Relaxed structures: C6Cl6

Biaxial strain was applied to C6Cl6 in the (100) plane. Positive strain is tensile. The atoms and the rest of the lattice relaxed, so that the only stress is the imposed one.

C6Cl6 (P21/c), relaxed in r2SCAN+D3(BJ)-ATM (our DFT code):
{"group": "P2_1/c", "cell": {"a": 7.985, "b": 3.778, "c": 16.471, "beta": 116.74}, "sites": [["C", "4e", 0.0594, 0.6383, 0.4384], ["C", "4e", 0.1262, 0.0256, 0.0923], ["C", "4e", 0.1855, 0.6138, 0.5307], ["Cl", "4e", 0.1311, 0.6967, 0.8625], ["Cl", "4e", 0.2818, 0.0629, 0.2046], ["Cl", "4e", 0.4113, 0.7439, 0.0681]]}

C6Cl6 (P21/c), -0.5% biaxial strain in the (100) plane, relaxed in HSE06+D3 (VASP):
{"group": "P2_1/c", "cell": {"a": 8.238, "b": 3.922, "c": 16.634, "beta": 116.93}, "sites": [["C", "4e", 0.0566, 0.633, 0.4389], ["C", "4e", 0.1244, 0.0334, 0.0909], ["C", "4e", 0.1809, 0.6004, 0.5299], ["Cl", "4e", 0.125, 0.7076, 0.8643], ["Cl", "4e", 0.2764, 0.0777, 0.2011], ["Cl", "4e", 0.4003, 0.7242, 0.5659]]}

C6Cl6 (P21/c), -0.5% biaxial strain in the (100) plane, relaxed in rVV10 (our DFT code):
{"group": "P2_1/c", "cell": {"a": 7.947, "b": 3.719, "c": 16.132, "beta": 116.26}, "sites": [["C", "4e", 0.0617, 0.646, 0.4377], ["C", "4e", 0.127, 0.0434, 0.0936], ["C", "4e", 0.1885, 0.6046, 0.5315], ["Cl", "4e", 0.1366, 0.6804, 0.8603], ["Cl", "4e", 0.2849, 0.1064, 0.2078], ["Cl", "4e", 0.4189, 0.7391, 0.5699]]}

C6Cl6 (P21/c), -0.5% biaxial strain in the (100) plane, relaxed in r2SCAN+D3(BJ) (our DFT code):
{"group": "P2_1/c", "cell": {"a": 8.0, "b": 3.747, "c": 16.233, "beta": 116.4}, "sites": [["C", "4e", 0.0604, 0.6465, 0.4386], ["C", "4e", 0.1261, 0.044, 0.0926], ["C", "4e", 0.1864, 0.604, 0.5313], ["Cl", "4e", 0.1337, 0.6804, 0.8627], ["Cl", "4e", 0.2815, 0.1053, 0.2052], ["Cl", "4e", 0.4131, 0.7361, 0.5693]]}

C6Cl6 (P21/c), -0.5% biaxial strain in the (100) plane, relaxed in r2SCAN+D3(BJ)-ATM (our DFT code):
{"group": "P2_1/c", "cell": {"a": 8.014, "b": 3.764, "c": 16.344, "beta": 116.53}, "sites": [["C", "4e", 0.0595, 0.6428, 0.4384], ["C", "4e", 0.1261, 0.0357, 0.0924], ["C", "4e", 0.1854, 0.6085, 0.5309], ["Cl", "4e", 0.1316, 0.6875, 0.8624], ["Cl", "4e", 0.2815, 0.0862, 0.2048], ["Cl", "4e", 0.4111, 0.7451, 0.5684]]}

C6Cl6 (P21/c), +0.5% biaxial strain in the (100) plane, relaxed in HSE06+D3 (VASP):
{"group": "P2_1/c", "cell": {"a": 8.178, "b": 3.961, "c": 16.801, "beta": 117.0}, "sites": [["C", "4e", 0.0566, 0.6332, 0.4395], ["C", "4e", 0.1249, 0.0284, 0.0903], ["C", "4e", 0.1814, 0.6055, 0.5299], ["Cl", "4e", 0.1249, 0.7071, 0.8656], ["Cl", "4e", 0.2775, 0.0663, 0.1998], ["Cl", "4e", 0.4015, 0.7355, 0.566]]}

C6Cl6 (P21/c), +0.5% biaxial strain in the (100) plane, relaxed in rVV10 (our DFT code):
{"group": "P2_1/c", "cell": {"a": 7.896, "b": 3.756, "c": 16.294, "beta": 116.4}, "sites": [["C", "4e", 0.0619, 0.6437, 0.4382], ["C", "4e", 0.1274, 0.0359, 0.0932], ["C", "4e", 0.1892, 0.6096, 0.5315], ["Cl", "4e", 0.1367, 0.6848, 0.8613], ["Cl", "4e", 0.2856, 0.0886, 0.207], ["Cl", "4e", 0.4204, 0.7492, 0.57]]}

C6Cl6 (P21/c), +0.5% biaxial strain in the (100) plane, relaxed in r2SCAN+D3(BJ) (our DFT code):
{"group": "P2_1/c", "cell": {"a": 7.942, "b": 3.785, "c": 16.396, "beta": 116.49}, "sites": [["C", "4e", 0.0603, 0.6441, 0.4389], ["C", "4e", 0.1265, 0.0346, 0.0922], ["C", "4e", 0.1867, 0.6108, 0.5311], ["Cl", "4e", 0.1332, 0.6848, 0.8634], ["Cl", "4e", 0.2825, 0.0836, 0.2043], ["Cl", "4e", 0.4139, 0.7495, 0.069]]}

C6Cl6 (P21/c), +0.5% biaxial strain in the (100) plane, relaxed in r2SCAN+D3(BJ)-ATM (our DFT code):
{"group": "P2_1/c", "cell": {"a": 7.967, "b": 3.802, "c": 16.508, "beta": 116.7}, "sites": [["C", "4e", 0.0594, 0.64, 0.4387], ["C", "4e", 0.1264, 0.0267, 0.092], ["C", "4e", 0.1857, 0.6143, 0.5308], ["Cl", "4e", 0.1312, 0.6931, 0.8632], ["Cl", "4e", 0.2821, 0.0654, 0.204], ["Cl", "4e", 0.4119, 0.7428, 0.0683]]}

C6Cl6 (P21/c), +1% biaxial strain in the (100) plane, relaxed in HSE06+D3 (VASP):
{"group": "P2_1/c", "cell": {"a": 8.156, "b": 3.981, "c": 16.884, "beta": 117.11}, "sites": [["C", "4e", 0.0557, 0.6281, 0.439], ["C", "4e", 0.1252, 0.017, 0.0903], ["C", "4e", 0.1808, 0.6116, 0.5293], ["Cl", "4e", 0.1229, 0.7178, 0.8646], ["Cl", "4e", 0.2781, 0.0409, 0.1997], ["Cl", "4e", 0.4003, 0.7484, 0.5648]]}

C6Cl6 (P21/c), +1% biaxial strain in the (100) plane, relaxed in rVV10 (our DFT code):
{"group": "P2_1/c", "cell": {"a": 7.876, "b": 3.775, "c": 16.375, "beta": 116.54}, "sites": [["C", "4e", 0.0616, 0.6411, 0.4382], ["C", "4e", 0.1276, 0.0292, 0.0931], ["C", "4e", 0.1891, 0.6133, 0.5314], ["Cl", "4e", 0.136, 0.69, 0.8614], ["Cl", "4e", 0.286, 0.0731, 0.2069], ["Cl", "4e", 0.4203, 0.7431, 0.0698]]}

C6Cl6 (P21/c), +1% biaxial strain in the (100) plane, relaxed in r2SCAN+D3(BJ) (our DFT code):
{"group": "P2_1/c", "cell": {"a": 7.929, "b": 3.804, "c": 16.477, "beta": 116.66}, "sites": [["C", "4e", 0.06, 0.6405, 0.4388], ["C", "4e", 0.1267, 0.0272, 0.0922], ["C", "4e", 0.1865, 0.6144, 0.531], ["Cl", "4e", 0.1323, 0.692, 0.8632], ["Cl", "4e", 0.2828, 0.0666, 0.2043], ["Cl", "4e", 0.4136, 0.7424, 0.0687]]}

C6Cl6 (P21/c), +1% biaxial strain in the (100) plane, relaxed in r2SCAN+D3(BJ)-ATM (our DFT code):
{"group": "P2_1/c", "cell": {"a": 7.947, "b": 3.821, "c": 16.59, "beta": 116.81}, "sites": [["C", "4e", 0.0594, 0.6381, 0.4389], ["C", "4e", 0.1265, 0.0222, 0.0918], ["C", "4e", 0.1858, 0.6168, 0.5308], ["Cl", "4e", 0.1311, 0.6967, 0.8636], ["Cl", "4e", 0.2823, 0.0547, 0.2036], ["Cl", "4e", 0.4121, 0.7376, 0.0683]]}

C6Cl6 (P21/c), +1% biaxial strain in the (100) plane, other dimensions held, relaxed in HSE06+D3 (VASP):
{"group": "P2_1/c", "cell": {"a": 8.236, "b": 3.981, "c": 16.885, "beta": 117.24}, "sites": [["C", "4e", 0.0555, 0.6297, 0.4394], ["C", "4e", 0.1248, 0.0248, 0.0901], ["C", "4e", 0.1803, 0.6055, 0.5295], ["Cl", "4e", 0.1226, 0.7145, 0.8653], ["Cl", "4e", 0.2773, 0.0579, 0.1995], ["Cl", "4e", 0.3991, 0.7348, 0.5652]]}

C6Cl6 (P21/c), +1% biaxial strain in the (100) plane, other dimensions held, relaxed in rVV10 (our DFT code):
{"group": "P2_1/c", "cell": {"a": 7.94, "b": 3.775, "c": 16.375, "beta": 116.57}, "sites": [["C", "4e", 0.0613, 0.6418, 0.4384], ["C", "4e", 0.1272, 0.0343, 0.093], ["C", "4e", 0.1883, 0.6092, 0.5314], ["Cl", "4e", 0.1355, 0.6884, 0.8618], ["Cl", "4e", 0.285, 0.0843, 0.2066], ["Cl", "4e", 0.4186, 0.7479, 0.5698]]}

C6Cl6 (P21/c), +1% biaxial strain in the (100) plane, other dimensions held, relaxed in r2SCAN+D3(BJ) (our DFT code):
{"group": "P2_1/c", "cell": {"a": 7.99, "b": 3.804, "c": 16.477, "beta": 116.69}, "sites": [["C", "4e", 0.0596, 0.6423, 0.439], ["C", "4e", 0.1264, 0.033, 0.092], ["C", "4e", 0.1858, 0.6104, 0.531], ["Cl", "4e", 0.1316, 0.6883, 0.8637], ["Cl", "4e", 0.282, 0.0795, 0.2039], ["Cl", "4e", 0.4121, 0.7489, 0.5688]]}

C6Cl6 (P21/c), +1% biaxial strain in the (100) plane, other dimensions held, relaxed in r2SCAN+D3(BJ)-ATM (our DFT code):
{"group": "P2_1/c", "cell": {"a": 8.005, "b": 3.821, "c": 16.59, "beta": 116.84}, "sites": [["C", "4e", 0.0588, 0.6381, 0.4388], ["C", "4e", 0.1262, 0.0248, 0.0917], ["C", "4e", 0.1849, 0.6143, 0.5306], ["Cl", "4e", 0.1297, 0.6968, 0.8634], ["Cl", "4e", 0.2817, 0.0604, 0.2034], ["Cl", "4e", 0.4101, 0.7431, 0.0679]]}
